Tetragonal Mn2FeIr2CoGa2 from first principles

This crystal was built from Hf2FeIr2CoGa2 (P-4m2) by replacing Hf by Mn.

PBEsol: plane-wave DFT, gave the structure
MACE-MPA-0: machine-learned potential, relaxed for itself
r2SCAN: meta-GGA DFT, relaxed for itself

Computing times, on virtual CPUs of a shared AMD EPYC server
Method | k-points | One run
PBEsol | 9×9×6 | 1.9 min on 1 CPU
r2SCAN | 9×9×6 | 2.2 min on 1 CPU
MACE-MPA-0 | n/a | under 1 s on 1 CPU
PBEsol+DMFT (w2dynamics) | 10×10×8 | not given
One run is the wall time to compute the 8-atom cell from scratch, at fixed geometry with those k-points, plus any analysis of its bands, orbitals and charges, which differs between methods. DMFT's k-points and times are for primitive cells, which can have fewer atoms, and one run covers its bands and all the iterations of its loop.

The formation energy's elemental references include antiferromagnetic fcc Mn. The density of states is a broadened average over interpolated bands, and can be 20% or more from the value at the Fermi level itself. Bulk Mn2FeIr2CoGa2 was computed with parallel spins. At its relaxed geometry under PBEsol, the lower of two antiparallel starts ends about 20 meV per magnetic atom higher, and no other order was tried.

The crystal is tetragonal (P-4m2). Its primitive cell in fractional coordinates:
a, b, c = 4.136, 4.136, 5.828 Å; α, β, γ = 90°, 90°, 90°
Fe 0 0 0
Co 0.5 0.5 0.5
Ga 0 0.5 0.749
Ga 0.5 0 0.251
Mn 0 0.5 0.2491
Mn 0.5 0 0.7509
Ir 0.5 0.5 0
Ir 0 0 0.5

Property | PBEsol | MACE-MPA-0 | r2SCAN
Formation energy (eV/atom) | −0.235 | −0.274 | n/a
Spin moment per atom (μB) | 0.89 | n/a | 1.42
Volume per atom (Å³) | 12.46 | 13.25 | n/a
Bulk modulus (GPa) | 232 | 187 | n/a
Density of states at E_F (states/eV per atom) | 0.73 | n/a | 0.43
Shear modulus (GPa) | 84 | 75 | n/a
Debye temperature from elasticity (K) | 373 | 357 | n/a
Highest phonon at Γ (cm⁻¹) | 278 | 244 | n/a

It has no band gap in PBEsol, and the states at the Fermi level are mainly Fe d, Mn d and Ir d. Dynamical mean-field theory (PBEsol+DMFT in w2dynamics; U = 7.3 eV and J = 0.88 eV on Co d; U = 6.6 eV and J = 0.82 eV on Fe d; U = 6 eV and J = 0.76 eV on Mn d) describes the paramagnet at 600 K. Such results depend on U and J. The paramagnet is a bad metal, in which d electrons of Mn scatter too strongly to form quasiparticles, so it has no mass enhancement. It has unscreened d moments of up to 3.3 μB.

At 0 K, PBEsol finds no imaginary vibration at the zone centre, though r2SCAN finds it unstable, with imaginary vibration at the zone centre (down to 336i cm⁻¹).